Relaxed structures from a DFT study of interstitial Al in Ge (Fd-3m)

They can include metastable forms and reference structures, such as a clean host or a free molecule. Learned potentials proposed many of the starting structures, and made any amorphous part.

A periodic cell (AlGe54, charge +3), relaxed in r2SCAN:
55
Lattice="8.5147 -8.5147 0 8.5147 0 8.5147 0 -8.5147 8.5147" pbc="T T T"
Ge 7.782 -6.392 2.103
Ge 4.962 -3.555 2.123
Ge 2.121 -0.738 2.103
Ge 9.246 -10.643 3.573
Ge 6.391 -7.78 3.574
Ge 3.554 -4.963 3.556
Ge 7.85 -9.181 4.933
Ge 10.659 -6.377 4.947
Ge 7.786 -3.541 4.948
Ge 4.955 -6.379 4.966
Ge 2.136 -3.561 4.964
Ge 4.976 -0.735 4.951
Ge 9.225 -13.47 6.387
Ge 12.055 -10.643 6.373
Ge 6.487 -10.539 6.434
Ge 3.559 -7.811 6.382
Ge 9.241 -7.787 6.396
Ge 6.388 -4.971 6.373
Ge 7.806 -12.077 7.806
Ge 4.952 -9.22 7.81
Ge 10.692 -9.187 7.776
Ge 2.033 -6.486 7.765
Ge 13.489 -6.39 7.82
Ge 7.839 -6.338 7.778
Ge 4.995 -3.518 7.761
Ge 10.639 -3.544 7.82
Ge 7.789 -0.729 7.795
Ge 12.015 -13.504 9.067
Ge 9.189 -10.55 9.141
Ge 6.465 -7.822 9.149
Ge 6.379 -13.471 9.229
Ge 3.56 -10.654 9.229
Ge 14.89 -10.654 9.243
Ge 12.055 -7.783 9.245
Ge 9.244 -4.976 9.246
Ge 9.181 -16.365 9.257
Ge 10.479 -12.032 10.598
Ge 7.801 -9.216 10.646
Ge 13.521 -9.177 10.618
Ge 4.987 -6.534 10.622
Ge 7.845 -3.517 10.622
Ge 10.648 -6.383 10.668
Al 12.74 -12.798 11.384
Ge 6.383 -10.649 12.041
Ge 12.025 -16.376 12.089
Ge 9.181 -13.517 12.085
Ge 15.055 -13.511 12.105
Ge 12.043 -10.502 12.084
Ge 9.227 -7.812 12.063
Ge 13.534 -12.038 13.65
Ge 10.566 -9.211 13.555
Ge 7.835 -6.475 13.563
Ge 14.855 -16.357 14.931
Ge 12.035 -13.512 14.95
Ge 9.191 -10.691 14.929

A periodic cell (AlGe54, charge +1), relaxed in r2SCAN:
55
Lattice="8.5147 -8.5147 0 8.5147 0 8.5147 0 -8.5147 8.5147" pbc="T T T"
Ge 2.082 -0.758 2.038
Ge 7.801 -6.394 2.122
Ge 4.963 -3.55 2.123
Ge 6.385 -7.807 3.547
Ge 3.549 -4.967 3.547
Ge 9.226 -10.642 3.564
Ge 7.801 -9.224 4.954
Ge 4.969 -6.385 4.95
Ge 10.604 -6.389 4.966
Ge 2.132 -3.55 4.953
Ge 7.792 -3.559 4.961
Ge 4.964 -0.745 4.967
Ge 9.234 -13.471 6.403
Ge 12.05 -10.654 6.406
Ge 6.395 -10.636 6.405
Ge 3.558 -7.795 6.385
Ge 9.214 -7.821 6.406
Ge 6.381 -4.974 6.388
Ge 7.809 -12.06 7.807
Ge 4.972 -9.211 7.793
Ge 10.636 -9.234 7.81
Ge 2.141 -6.383 7.794
Ge 7.797 -6.387 7.798
Ge 13.479 -6.39 7.829
Ge 4.967 -3.559 7.797
Ge 7.897 -0.794 7.848
Ge 10.561 -3.447 7.851
Ge 9.228 -16.297 9.213
Ge 6.396 -13.472 9.238
Ge 12.05 -13.47 9.229
Ge 3.574 -10.638 9.215
Ge 9.222 -10.647 9.236
Ge 14.882 -10.642 9.215
Ge 6.4 -7.819 9.229
Ge 12.05 -7.818 9.239
Ge 9.226 -4.983 9.214
Ge 10.637 -12.059 10.647
Ge 7.81 -9.231 10.647
Ge 13.487 -9.224 10.637
Ge 4.963 -6.392 10.607
Ge 10.646 -6.378 10.635
Ge 7.846 -3.504 10.569
Ge 11.98 -16.4 12.006
Ge 14.976 -13.412 12.009
Ge 9.207 -13.474 12.058
Ge 6.394 -10.658 12.06
Ge 12.054 -10.63 12.059
Ge 9.242 -7.815 12.057
Al 13.468 -14.904 13.514
Ge 13.476 -12.028 13.483
Ge 10.66 -9.21 13.472
Ge 7.845 -6.393 13.48
Ge 9.227 -10.639 14.866
Ge 14.97 -16.39 14.987
Ge 11.985 -13.415 14.992

A periodic cell (AlGe54, charge -1), relaxed in r2SCAN:
55
Lattice="8.5147 -8.5147 0 8.5147 0 8.5147 0 -8.5147 8.5147" pbc="T T T"
Ge 7.784 -6.396 2.087
Ge 4.966 -3.548 2.117
Ge 2.113 -0.733 2.092
Ge 9.242 -10.637 3.589
Ge 6.399 -7.787 3.584
Ge 3.553 -4.965 3.561
Ge 7.788 -3.541 4.944
Ge 4.97 -0.724 4.948
Ge 7.965 -9.068 4.989
Ge 4.96 -6.383 4.981
Ge 2.135 -3.559 4.984
Ge 9.569 -7.46 6.122
Ge 9.213 -13.5 6.395
Ge 12.062 -10.632 6.386
Ge 6.531 -10.496 6.404
Ge 3.531 -7.817 6.393
Ge 6.401 -4.971 6.385
Ge 10.665 -9.09 7.676
Ge 7.939 -6.366 7.684
Ge 4.931 -3.588 7.749
Ge 7.818 -12.044 7.796
Ge 4.985 -9.212 7.799
Ge 1.981 -6.537 7.786
Ge 13.484 -6.402 7.81
Ge 10.626 -3.543 7.81
Ge 7.459 -1.057 8.074
Ge 11.957 -13.588 9.044
Ge 9.222 -10.485 9.089
Ge 6.539 -7.809 9.095
Ge 9.063 -16.479 9.204
Ge 6.381 -13.469 9.207
Ge 3.556 -10.647 9.21
Ge 12.06 -7.795 9.246
Ge 9.241 -4.974 9.249
Ge 14.323 -11.231 9.852
Ge 10.509 -11.959 10.508
Ge 5.065 -6.526 10.52
Ge 7.815 -9.214 10.618
Ge 13.405 -9.167 10.743
Ge 10.649 -6.388 10.656
Ge 7.867 -3.638 10.752
Al 12.776 -12.769 11.352
Ge 12.132 -16.385 11.97
Ge 9.159 -13.4 11.96
Ge 6.385 -10.64 12.05
Ge 9.219 -7.814 12.089
Ge 15.03 -13.593 12.204
Ge 11.957 -10.511 12.194
Ge 11.223 -14.314 12.854
Ge 10.489 -9.22 13.614
Ge 7.81 -6.548 13.62
Ge 13.58 -11.966 13.672
Ge 14.88 -16.457 15.032
Ge 12.089 -13.452 14.966
Ge 9.088 -10.663 15.025

A periodic cell (AlGe54, charge -3), relaxed in r2SCAN:
55
Lattice="8.5147 -8.5147 0 8.5147 0 8.5147 0 -8.5147 8.5147" pbc="T T T"
Ge 7.816 -6.37 2.116
Ge 4.967 -3.544 2.118
Ge 2.107 -0.724 2.101
Ge 9.212 -10.657 3.562
Ge 6.411 -7.793 3.576
Ge 3.544 -4.975 3.559
Ge 7.954 -9.093 5.001
Ge 4.971 -6.394 4.98
Ge 2.117 -3.554 4.981
Ge 7.792 -3.543 4.983
Ge 4.959 -0.727 4.974
Ge 9.573 -7.463 6.072
Ge 9.207 -13.515 6.398
Ge 12.046 -10.646 6.413
Ge 6.5 -10.529 6.39
Ge 3.526 -7.808 6.407
Ge 6.396 -4.987 6.406
Ge 7.955 -6.407 7.648
Ge 10.634 -9.076 7.659
Ge 7.823 -12.03 7.795
Ge 4.994 -9.226 7.784
Ge 2.013 -6.509 7.791
Ge 13.492 -6.391 7.784
Ge 4.904 -3.628 7.775
Ge 10.629 -3.536 7.792
Ge 7.46 -1.049 8.122
Ge 11.971 -13.632 9.127
Ge 9.223 -10.465 9.113
Ge 6.563 -7.837 9.081
Ge 9.077 -16.451 9.195
Ge 6.396 -13.477 9.209
Ge 3.545 -10.638 9.21
Ge 12.067 -7.796 9.225
Ge 9.231 -4.978 9.216
Ge 14.295 -11.242 9.868
Ge 5.096 -6.592 10.454
Ge 10.523 -11.83 10.565
Ge 7.815 -9.223 10.618
Ge 10.635 -6.396 10.634
Ge 7.841 -3.682 10.74
Ge 13.399 -9.159 10.75
Al 12.776 -12.756 11.335
Ge 12.148 -16.387 11.961
Ge 9.186 -13.348 11.974
Ge 6.389 -10.64 12.077
Ge 9.213 -7.814 12.095
Ge 15.015 -13.699 12.164
Ge 11.944 -10.433 12.27
Ge 11.271 -14.282 12.803
Ge 13.56 -11.935 13.588
Ge 10.466 -9.195 13.638
Ge 7.806 -6.567 13.6
Ge 12.104 -13.427 14.933
Ge 14.905 -16.472 15.051
Ge 9.071 -10.632 15.065

A periodic cell (AlGe54, charge -2, atomic moments summing to 0.5 μB), relaxed in r2SCAN:
55
Lattice="8.5147 -8.5147 0 8.5147 0 8.5147 0 -8.5147 8.5147" pbc="T T T"
Ge 7.791 -6.389 2.099
Ge 4.967 -3.547 2.118
Ge 2.121 -0.728 2.101
Ge 9.237 -10.643 3.581
Ge 6.393 -7.79 3.578
Ge 3.549 -4.968 3.56
Ge 7.956 -9.076 4.99
Ge 4.959 -6.388 4.982
Ge 2.128 -3.56 4.985
Ge 7.787 -3.545 4.956
Ge 4.965 -0.726 4.957
Ge 9.574 -7.453 6.098
Ge 9.212 -13.507 6.399
Ge 12.057 -10.64 6.394
Ge 6.516 -10.51 6.4
Ge 3.526 -7.817 6.398
Ge 6.394 -4.976 6.393
Ge 10.66 -9.081 7.663
Ge 7.945 -6.373 7.671
Ge 7.817 -12.039 7.793
Ge 4.989 -9.215 7.795
Ge 1.996 -6.524 7.791
Ge 13.487 -6.392 7.801
Ge 4.924 -3.597 7.764
Ge 10.634 -3.541 7.803
Ge 7.456 -1.063 8.097
Ge 11.96 -13.596 9.085
Ge 9.217 -10.47 9.088
Ge 6.554 -7.82 9.092
Ge 9.072 -16.471 9.206
Ge 6.387 -13.471 9.209
Ge 3.555 -10.643 9.211
Ge 12.065 -7.791 9.237
Ge 9.24 -4.971 9.24
Ge 14.311 -11.243 9.874
Ge 10.502 -11.92 10.5
Ge 5.105 -6.54 10.503
Ge 7.816 -9.218 10.616
Ge 10.644 -6.391 10.648
Ge 13.39 -9.168 10.748
Ge 7.863 -3.656 10.757
Al 12.775 -12.77 11.352
Ge 12.153 -16.381 11.961
Ge 9.164 -13.38 11.956
Ge 6.387 -10.639 12.06
Ge 9.215 -7.813 12.09
Ge 15.038 -13.631 12.212
Ge 11.921 -10.493 12.205
Ge 11.238 -14.301 12.828
Ge 13.577 -11.955 13.626
Ge 10.473 -9.211 13.617
Ge 7.813 -6.563 13.62
Ge 12.099 -13.441 14.946
Ge 14.884 -16.465 15.046
Ge 9.083 -10.658 15.039

A periodic cell (AlGe54, atomic moments summing to 0.6 μB), relaxed in r2SCAN:
55
Lattice="8.5147 -8.5147 0 8.5147 0 8.5147 0 -8.5147 8.5147" pbc="T T T"
Ge 7.806 -6.389 2.113
Ge 4.967 -3.547 2.113
Ge 2.105 -0.738 2.061
Ge 6.387 -7.806 3.537
Ge 3.549 -4.965 3.539
Ge 9.225 -10.643 3.553
Ge 7.805 -9.222 4.953
Ge 4.972 -6.383 4.95
Ge 10.596 -6.385 4.956
Ge 7.803 -3.553 4.954
Ge 2.133 -3.547 4.953
Ge 4.974 -0.757 4.957
Ge 9.238 -13.472 6.403
Ge 12.054 -10.658 6.406
Ge 6.393 -10.631 6.404
Ge 3.553 -7.799 6.382
Ge 9.211 -7.819 6.407
Ge 6.388 -4.97 6.387
Ge 7.811 -12.056 7.802
Ge 4.973 -9.209 7.796
Ge 10.636 -9.234 7.805
Ge 2.142 -6.381 7.797
Ge 7.801 -6.386 7.8
Ge 13.48 -6.388 7.819
Ge 4.969 -3.555 7.798
Ge 10.567 -3.457 7.844
Ge 7.889 -0.789 7.844
Ge 9.232 -16.308 9.215
Ge 6.392 -13.476 9.229
Ge 12.049 -13.469 9.229
Ge 3.563 -10.637 9.216
Ge 9.22 -10.648 9.233
Ge 14.889 -10.647 9.224
Ge 6.399 -7.821 9.23
Ge 12.05 -7.816 9.234
Ge 9.22 -4.974 9.224
Ge 10.634 -12.06 10.64
Ge 7.808 -9.235 10.641
Ge 13.483 -9.225 10.631
Ge 4.969 -6.385 10.6
Ge 10.643 -6.38 10.631
Ge 7.82 -3.528 10.598
Ge 12.003 -16.382 12.031
Ge 14.951 -13.431 12.045
Ge 9.199 -13.473 12.063
Ge 6.398 -10.673 12.064
Ge 12.043 -10.628 12.06
Ge 9.238 -7.821 12.057
Al 13.467 -14.911 13.519
Ge 13.472 -12.011 13.482
Ge 10.652 -9.212 13.469
Ge 7.857 -6.391 13.48
Ge 9.227 -10.639 14.881
Ge 14.966 -16.389 14.982
Ge 11.987 -13.419 14.984

A periodic cell (AlGe54, charge +2, atomic moments summing to 0.6 μB), relaxed in r2SCAN:
55
Lattice="8.5147 -8.5147 0 8.5147 0 8.5147 0 -8.5147 8.5147" pbc="T T T"
Ge 7.796 -6.395 2.085
Ge 4.965 -3.543 2.12
Ge 2.111 -0.707 2.086
Ge 6.387 -7.781 3.548
Ge 3.554 -4.954 3.549
Ge 9.241 -10.635 3.551
Ge 7.811 -9.212 4.924
Ge 4.971 -6.37 4.953
Ge 10.556 -6.435 5.016
Ge 2.14 -3.538 4.954
Ge 7.793 -3.514 4.966
Ge 4.988 -0.705 4.961
Ge 9.239 -13.464 6.375
Ge 12.069 -10.635 6.372
Ge 3.564 -7.787 6.374
Ge 6.392 -4.961 6.373
Ge 6.466 -10.58 6.463
Ge 9.183 -7.863 6.456
Ge 7.828 -12.079 7.813
Ge 4.949 -9.22 7.795
Ge 10.682 -9.226 7.81
Ge 2.123 -6.391 7.773
Ge 13.505 -6.388 7.792
Ge 7.819 -6.347 7.795
Ge 5.002 -3.513 7.772
Ge 10.629 -3.511 7.795
Ge 7.816 -0.69 7.77
Ge 9.225 -16.31 9.2
Ge 6.38 -13.466 9.224
Ge 12.094 -13.48 9.161
Ge 3.557 -10.641 9.227
Ge 9.202 -10.599 9.193
Ge 14.922 -10.612 9.198
Ge 6.489 -7.892 9.156
Ge 12.067 -7.776 9.223
Ge 9.244 -4.956 9.226
Ge 5.061 -6.453 10.53
Ge 10.634 -12.027 10.607
Ge 13.516 -9.189 10.597
Ge 10.658 -6.365 10.635
Ge 7.827 -3.503 10.598
Ge 7.837 -9.234 10.659
Ge 12.066 -16.35 12.043
Ge 14.957 -13.458 12.042
Ge 6.381 -10.638 12.049
Ge 9.166 -13.476 12.057
Al 12.133 -13.522 12.059
Ge 12.085 -10.56 12.054
Ge 9.24 -7.776 12.052
Ge 13.553 -11.954 13.529
Ge 10.636 -9.188 13.479
Ge 7.822 -6.383 13.479
Ge 14.911 -16.306 14.887
Ge 12.067 -13.461 14.939
Ge 9.229 -10.621 14.885

A periodic cell (AlGe54, charge +2, atomic moments summing to 0.6 μB), relaxed in r2SCAN:
55
Lattice="8.5147 -8.5147 0 8.5147 0 8.5147 0 -8.5147 8.5147" pbc="T T T"
Ge 7.811 -6.388 2.135
Ge 4.987 -3.548 2.12
Ge 2.175 -0.678 2.063
Ge 9.264 -10.589 3.503
Ge 6.369 -7.793 3.545
Ge 3.568 -4.981 3.529
Ge 10.633 -6.387 4.948
Ge 4.981 -0.721 4.949
Al 7.825 -12.17 5.03
Ge 7.805 -9.179 4.964
Ge 4.973 -6.377 4.963
Ge 2.191 -3.544 4.958
Ge 7.809 -3.549 4.951
Ge 6.345 -10.607 6.436
Ge 12.081 -10.621 6.412
Ge 3.572 -7.83 6.36
Ge 9.239 -7.794 6.406
Ge 6.395 -4.961 6.376
Ge 9.333 -13.565 6.473
Ge 7.821 -12.075 7.85
Ge 10.656 -9.211 7.803
Ge 7.804 -6.374 7.787
Ge 13.472 -6.395 7.806
Ge 4.98 -3.555 7.785
Ge 10.638 -3.548 7.783
Ge 7.812 -0.72 7.783
Ge 4.92 -9.186 7.851
Ge 2.226 -6.489 7.865
Ge 9.195 -16.329 9.226
Ge 6.377 -13.513 9.235
Ge 12.072 -13.459 9.221
Ge 3.553 -10.683 9.221
Ge 9.258 -10.625 9.232
Ge 14.882 -10.623 9.209
Ge 6.423 -7.816 9.211
Ge 12.064 -7.805 9.241
Ge 9.242 -4.982 9.212
Ge 10.645 -12.069 10.639
Ge 7.81 -9.237 10.634
Ge 13.483 -9.221 10.639
Ge 4.914 -6.463 10.561
Ge 10.648 -6.383 10.635
Ge 7.802 -3.545 10.575
Ge 14.825 -13.538 11.982
Ge 12.048 -10.624 12.047
Ge 9.246 -7.819 12.04
Ge 12.06 -16.331 12.089
Ge 9.225 -13.478 12.061
Ge 6.399 -10.649 12.06
Ge 13.423 -12.071 13.468
Ge 10.635 -9.231 13.475
Ge 7.806 -6.442 13.474
Ge 14.879 -16.33 14.925
Ge 12.049 -13.509 14.916
Ge 9.223 -10.651 14.891

A periodic cell (AlGe128, charge +2, atomic moments summing to 0.6 μB), relaxed in r2SCAN:
129
Lattice="11.353 -11.353 0 11.353 0 11.353 0 -11.353 11.353" pbc="T T T"
Ge 10.642 -9.228 2.121
Ge 7.803 -6.386 2.129
Ge 4.961 -3.545 2.12
Ge 2.12 -0.714 2.108
Ge 12.063 -13.478 3.543
Ge 9.222 -10.639 3.547
Ge 6.385 -7.804 3.55
Ge 3.554 -4.968 3.546
Ge 13.46 -9.245 4.935
Ge 2.13 -3.547 4.949
Ge 4.943 -0.729 4.934
Ge 10.643 -12.06 4.953
Ge 7.805 -9.222 4.96
Ge 4.969 -6.386 4.961
Ge 10.639 -6.387 4.963
Ge 7.803 -3.554 4.963
Ge 12.076 -16.317 6.388
Ge 9.225 -13.469 6.387
Ge 14.9 -13.494 6.388
Ge 6.388 -10.638 6.383
Ge 12.051 -10.642 6.387
Ge 3.553 -7.804 6.384
Ge 9.221 -7.805 6.382
Ge 6.386 -4.971 6.385
Ge 10.661 -14.883 7.782
Ge 7.806 -12.054 7.797
Ge 13.465 -12.079 7.781
Ge 4.971 -9.221 7.797
Ge 10.637 -9.222 7.798
Ge 2.138 -6.386 7.797
Ge 7.806 -6.387 7.796
Ge 13.459 -6.365 7.819
Ge 4.969 -3.555 7.797
Ge 10.641 -3.548 7.801
Ge 7.825 -0.726 7.818
Ge 16.234 -9.293 7.874
Ge 12.079 -19.155 9.22
Ge 14.906 -16.323 9.223
Ge 6.394 -13.47 9.223
Ge 12.065 -13.484 9.234
Ge 17.738 -13.496 9.221
Ge 3.555 -10.641 9.218
Ge 9.226 -10.643 9.222
Ge 6.389 -7.805 9.218
Ge 12.052 -7.811 9.223
Ge 9.224 -4.971 9.218
Ge 9.308 -16.25 9.31
Ge 14.831 -10.727 9.308
Ge 13.489 -14.907 10.636
Ge 4.966 -12.062 10.634
Ge 10.642 -12.06 10.636
Ge 2.134 -9.231 10.633
Ge 7.807 -9.223 10.63
Ge 4.973 -6.389 10.632
Ge 10.646 -6.381 10.636
Ge 7.815 -3.55 10.634
Ge 13.475 -3.538 10.637
Ge 10.651 -0.714 10.639
Ge 10.672 -17.758 10.663
Ge 7.794 -14.883 10.658
Ge 16.341 -12.09 10.663
Ge 13.465 -9.211 10.658
Ge 19.179 -9.244 10.653
Ge 16.297 -6.361 10.657
Ge 14.901 -19.154 12.049
Ge 17.738 -16.317 12.05
Ge 6.392 -10.644 12.049
Ge 9.227 -7.81 12.049
Ge 12.06 -21.991 12.055
Ge 9.223 -19.154 12.071
Ge 6.389 -16.317 12.073
Ge 12.07 -16.312 12.067
Ge 3.549 -13.48 12.055
Ge 9.236 -13.483 12.065
Ge 14.894 -13.489 12.068
Ge 20.574 -13.477 12.055
Ge 12.064 -10.655 12.066
Ge 17.736 -10.641 12.072
Ge 14.9 -7.808 12.072
Ge 12.064 -4.965 12.056
Ge 13.473 -17.753 13.464
Ge 10.644 -14.907 13.482
Ge 16.336 -14.89 13.466
Ge 7.793 -12.081 13.458
Ge 13.489 -12.062 13.483
Ge 19.165 -12.058 13.474
Ge 4.949 -9.245 13.454
Ge 10.663 -9.209 13.46
Ge 16.321 -9.222 13.482
Ge 7.83 -6.364 13.455
Ge 13.483 -6.376 13.474
Ge 10.653 -3.534 13.461
Ge 17.748 -19.163 14.841
Ge 14.841 -16.26 14.843
Ge 9.315 -10.735 14.825
Ge 14.89 -22.005 14.884
Ge 12.052 -19.154 14.895
Ge 9.223 -16.322 14.903
Ge 20.591 -16.306 14.883
Ge 6.391 -13.493 14.897
Ge 12.072 -13.491 14.893
Ge 17.738 -13.47 14.896
Ge 14.905 -10.642 14.903
Ge 12.077 -7.809 14.897
Ge 7.886 -9.304 16.228
Ge 16.273 -17.692 16.272
Ge 13.472 -14.89 16.326
Ge 19.183 -14.879 16.288
Ge 10.674 -12.091 16.328
Ge 16.324 -12.057 16.316
Ge 13.49 -9.222 16.316
Ge 10.666 -6.36 16.287
Ge 17.734 -22.054 17.733
Ge 14.836 -19.164 17.742
Al 17.784 -19.2 17.747
Ge 20.636 -19.151 17.731
Ge 12.052 -16.317 17.734
Ge 17.747 -16.256 17.74
Ge 9.224 -13.491 17.734
Ge 14.9 -13.47 17.734
Ge 12.075 -10.642 17.733
Ge 19.227 -17.653 19.226
Ge 16.302 -14.876 19.171
Ge 13.485 -12.058 19.154
Ge 10.662 -9.242 19.169
Ge 20.587 -22.003 20.579
Ge 17.736 -19.155 20.635
Ge 14.892 -16.308 20.579
Ge 12.062 -13.479 20.567

A periodic cell (AlGe128, charge +1), relaxed in r2SCAN:
129
Lattice="11.353 -11.353 0 11.353 0 11.353 0 -11.353 11.353" pbc="T T T"
Ge 10.644 -9.233 2.143
Ge 7.798 -6.386 2.143
Ge 4.961 -3.549 2.139
Ge 2.129 -0.718 2.139
Ge 12.059 -13.481 3.558
Ge 9.221 -10.643 3.562
Ge 6.385 -7.807 3.561
Ge 3.548 -4.97 3.557
Ge 4.897 -0.782 4.906
Ge 10.642 -12.065 4.976
Ge 7.803 -9.226 4.979
Ge 13.471 -9.232 4.971
Ge 4.966 -6.389 4.975
Ge 10.639 -6.39 4.973
Ge 2.127 -3.551 4.968
Ge 7.799 -3.559 4.972
Ge 12.079 -16.302 6.397
Ge 9.221 -13.477 6.394
Ge 14.879 -13.502 6.397
Ge 6.384 -10.644 6.394
Ge 12.054 -10.643 6.394
Ge 3.551 -7.808 6.393
Ge 9.222 -7.806 6.393
Ge 6.385 -4.974 6.394
Ge 10.647 -14.892 7.806
Ge 7.805 -12.06 7.814
Ge 13.47 -12.07 7.806
Ge 4.97 -9.225 7.814
Ge 10.637 -9.227 7.814
Ge 16.267 -9.229 7.81
Ge 2.139 -6.382 7.806
Ge 7.803 -6.393 7.814
Ge 13.47 -6.386 7.817
Ge 4.959 -3.56 7.805
Ge 10.645 -3.561 7.816
Ge 7.8 -0.762 7.81
Ge 12.086 -19.144 9.241
Ge 9.238 -16.297 9.243
Ge 14.897 -16.319 9.235
Ge 6.386 -13.474 9.232
Ge 12.062 -13.484 9.234
Ge 17.721 -13.507 9.241
Ge 14.875 -10.66 9.242
Ge 3.554 -10.643 9.231
Ge 9.224 -10.646 9.233
Ge 6.384 -7.806 9.233
Ge 12.053 -7.809 9.23
Ge 9.221 -4.976 9.23
Ge 10.645 -17.74 10.649
Ge 10.644 -12.065 10.649
Ge 16.315 -12.068 10.649
Ge 7.805 -9.227 10.648
Ge 4.966 -6.387 10.648
Ge 7.801 -14.892 10.653
Ge 13.479 -14.904 10.651
Ge 4.966 -12.064 10.655
Ge 2.138 -9.23 10.654
Ge 13.472 -9.222 10.653
Ge 19.156 -9.226 10.697
Ge 10.641 -6.39 10.653
Ge 16.247 -6.318 10.722
Ge 7.808 -3.559 10.652
Ge 13.48 -3.55 10.653
Ge 10.71 -0.78 10.72
Ge 12.081 -21.992 12.087
Ge 14.897 -19.151 12.068
Ge 9.236 -19.145 12.087
Ge 6.39 -16.301 12.086
Ge 12.06 -16.321 12.067
Ge 17.73 -16.318 12.067
Ge 3.547 -13.483 12.069
Ge 9.23 -13.484 12.068
Ge 14.897 -13.484 12.068
Ge 20.569 -13.504 12.088
Ge 12.064 -10.651 12.067
Ge 17.722 -10.659 12.087
Ge 6.386 -10.643 12.066
Ge 9.22 -7.809 12.065
Ge 14.877 -7.812 12.088
Ge 12.059 -4.971 12.067
Ge 13.477 -17.74 13.49
Ge 10.644 -14.904 13.49
Ge 16.316 -14.901 13.489
Ge 7.803 -12.069 13.477
Ge 13.482 -12.066 13.489
Ge 19.164 -12.066 13.496
Ge 4.96 -9.228 13.476
Ge 10.649 -9.225 13.476
Ge 16.317 -9.22 13.496
Ge 7.806 -6.382 13.476
Ge 13.478 -6.383 13.493
Ge 10.649 -3.552 13.492
Ge 14.885 -21.99 14.89
Ge 12.06 -19.157 14.906
Ge 17.723 -19.144 14.882
Ge 9.224 -16.32 14.906
Ge 14.896 -16.319 14.905
Ge 20.566 -16.307 14.89
Ge 6.393 -13.497 14.889
Ge 12.062 -13.484 14.905
Ge 17.733 -13.482 14.904
Ge 9.238 -10.658 14.883
Ge 14.9 -10.647 14.905
Ge 12.075 -7.814 14.89
Ge 16.317 -17.737 16.322
Ge 13.48 -14.902 16.327
Ge 19.161 -14.892 16.322
Ge 10.646 -12.066 16.324
Ge 16.322 -12.061 16.327
Ge 7.805 -9.225 16.271
Ge 13.491 -9.222 16.322
Ge 10.711 -6.319 16.259
Ge 17.668 -22.066 17.67
Ge 14.878 -19.144 17.73
Ge 20.644 -19.091 17.672
Ge 12.059 -16.322 17.74
Ge 17.723 -16.299 17.73
Ge 9.237 -13.503 17.731
Ge 14.9 -13.482 17.739
Ge 12.083 -10.657 17.73
Al 19.151 -20.578 19.174
Ge 19.161 -17.688 19.162
Ge 16.317 -14.891 19.17
Ge 13.492 -12.066 19.169
Ge 10.694 -9.222 19.162
Ge 20.648 -22.068 20.648
Ge 14.883 -16.304 20.574
Ge 12.077 -13.498 20.575
Ge 17.663 -19.083 20.651

A periodic cell (AlGe54, charge +2, net moment 1 μB), relaxed in HSE06:
55
Lattice="8.5147 -8.5147 0 8.5147 0 8.5147 0 -8.5147 8.5147" pbc="T T T"
Ge 7.798 -6.392 2.088
Ge 4.968 -3.543 2.123
Ge 2.112 -0.707 2.084
Ge 9.245 -10.638 3.548
Ge 6.386 -7.782 3.548
Ge 3.555 -4.953 3.548
Ge 7.813 -9.214 4.919
Ge 4.972 -6.368 4.95
Ge 10.559 -6.445 5.02
Ge 2.143 -3.539 4.953
Ge 7.797 -3.518 4.962
Ge 4.988 -0.701 4.962
Ge 9.243 -13.467 6.372
Ge 12.072 -10.635 6.37
Ge 3.564 -7.786 6.372
Ge 6.39 -4.959 6.371
Ge 6.469 -10.573 6.468
Ge 9.176 -7.868 6.464
Ge 7.827 -12.086 7.808
Ge 4.944 -9.216 7.797
Ge 10.689 -9.227 7.809
Ge 2.123 -6.392 7.775
Ge 13.506 -6.387 7.787
Ge 7.815 -6.343 7.797
Ge 5 -3.513 7.774
Ge 10.631 -3.51 7.793
Ge 7.816 -0.69 7.769
Ge 9.223 -16.31 9.203
Ge 6.378 -13.467 9.225
Ge 12.088 -13.477 9.165
Ge 3.558 -10.644 9.229
Ge 9.186 -10.587 9.185
Ge 14.92 -10.614 9.2
Ge 6.485 -7.889 9.158
Ge 12.07 -7.775 9.224
Ge 9.247 -4.955 9.226
Ge 5.058 -6.448 10.536
Ge 10.623 -12.017 10.591
Ge 13.513 -9.193 10.6
Ge 10.659 -6.366 10.636
Ge 7.83 -3.504 10.597
Ge 7.83 -9.229 10.665
Ge 12.066 -16.352 12.043
Ge 14.961 -13.457 12.042
Ge 9.177 -13.476 12.056
Al 12.125 -13.516 12.061
Ge 6.379 -10.637 12.056
Ge 12.084 -10.573 12.055
Ge 9.242 -7.778 12.055
Ge 13.564 -11.957 13.532
Ge 10.639 -9.192 13.477
Ge 7.824 -6.382 13.476
Ge 14.913 -16.305 14.885
Ge 12.067 -13.461 14.937
Ge 9.229 -10.623 14.882

A periodic cell (AlGe54, charge +1), relaxed in HSE06:
55
Lattice="8.5147 -8.5147 0 8.5147 0 8.5147 0 -8.5147 8.5147" pbc="T T T"
Ge 2.082 -0.758 2.038
Ge 7.801 -6.394 2.122
Ge 4.963 -3.55 2.123
Ge 6.385 -7.807 3.547
Ge 3.549 -4.967 3.547
Ge 9.226 -10.642 3.564
Ge 7.801 -9.224 4.954
Ge 4.969 -6.385 4.95
Ge 10.604 -6.389 4.966
Ge 2.132 -3.55 4.953
Ge 7.792 -3.559 4.961
Ge 4.964 -0.745 4.967
Ge 9.234 -13.471 6.403
Ge 12.05 -10.654 6.406
Ge 6.395 -10.636 6.405
Ge 3.558 -7.795 6.385
Ge 9.214 -7.821 6.406
Ge 6.381 -4.974 6.388
Ge 7.809 -12.06 7.807
Ge 4.972 -9.211 7.793
Ge 10.636 -9.234 7.81
Ge 2.141 -6.383 7.794
Ge 7.797 -6.387 7.798
Ge 13.479 -6.39 7.829
Ge 4.967 -3.559 7.797
Ge 7.897 -0.794 7.848
Ge 10.561 -3.447 7.851
Ge 9.228 -16.297 9.213
Ge 6.396 -13.472 9.238
Ge 12.05 -13.47 9.229
Ge 3.574 -10.638 9.215
Ge 9.222 -10.647 9.236
Ge 14.882 -10.642 9.215
Ge 6.4 -7.819 9.229
Ge 12.05 -7.818 9.239
Ge 9.226 -4.983 9.214
Ge 10.637 -12.059 10.647
Ge 7.81 -9.231 10.647
Ge 13.487 -9.224 10.637
Ge 4.963 -6.392 10.607
Ge 10.646 -6.378 10.635
Ge 7.846 -3.504 10.569
Ge 11.98 -16.4 12.006
Ge 14.976 -13.412 12.009
Ge 9.207 -13.474 12.058
Ge 6.394 -10.658 12.06
Ge 12.054 -10.63 12.059
Ge 9.242 -7.815 12.057
Al 13.468 -14.904 13.514
Ge 13.476 -12.028 13.483
Ge 10.66 -9.21 13.472
Ge 7.845 -6.393 13.48
Ge 9.227 -10.639 14.866
Ge 14.97 -16.39 14.987
Ge 11.985 -13.415 14.992
